Relaxed structures: Hf3TaC4

In Hf3TaC4, a fraction x of the Ta atoms was replaced by W. Every composition used one cell of 16 atoms with 2 of these sites, and the atoms and the lattice relaxed.

Hf3WC4 (P4/mmm), relaxed in PBEsol:
{"group": "P4/mmm", "cell": {"a": 3.207, "c": 9.041}, "sites": [["C", "1a", 0, 0, 0], ["C", "1b", 0, 0, 0.5], ["C", "2h", 0.5, 0.5, 0.2584], ["Hf", "1c", 0.5, 0.5, 0], ["Hf", "2g", 0, 0, 0.2532], ["W", "1d", 0.5, 0.5, 0.5]]}
